Computed properties of ZrTi2SnTe8 (C2/m)

The starting structure is that of ZrTiTe4 (P2/m), with 1/2 of the Zr replaced by Sn in one ordered arrangement.

Method
The geometry is from PBE+D3(BJ) (VASP, 450 eV cutoff) under symmetry constraints.

Computing times, on virtual CPUs of a shared server
Method | k-points | One run
PBE+D3(BJ) (VASP) | 5×5×5 | 3.6 min on 4 CPUs
One run is the wall time to compute the 12-atom cell from scratch, at fixed geometry with those k-points, plus any analysis of its bands, orbitals and charges, which differs between methods.

The density of states is a broadened average over interpolated bands, and can be 20% or more from the value at the Fermi level itself. The k-mesh alone can make changes of about 3% in the density of states, so its trend here is hardly resolved.

Structure
data_ZrTi2SnTe8
_symmetry_space_group_name_H-M 'C2/m'
_symmetry_Int_Tables_number 12
_cell_length_a 12.589
_cell_length_b 7.814
_cell_length_c 9.232
_cell_angle_alpha 90
_cell_angle_beta 132.11
_cell_angle_gamma 90
loop_
_atom_site_label
_atom_site_fract_x
_atom_site_fract_y
_atom_site_fract_z
Ti1 0.25 0.25 0.5
Zr1 0 0.5 0
Sn1 0 0 0
Te1 0.5382 0 0.3452
Te2 0.0442 0 0.3552
Te3 0.2311 0.2585 0.1841

Properties
Formation energy (eV/atom): PBE+D3(BJ) gives −0.544
Volume per atom (Å³): PBE+D3(BJ) gives 28.07
Density of states within 0.4 eV of E_F (states/eV per atom): PBE+D3(BJ) gives 0.52

It has no band gap in PBE+D3(BJ), and the states at the Fermi level are mainly Te p and Ti d.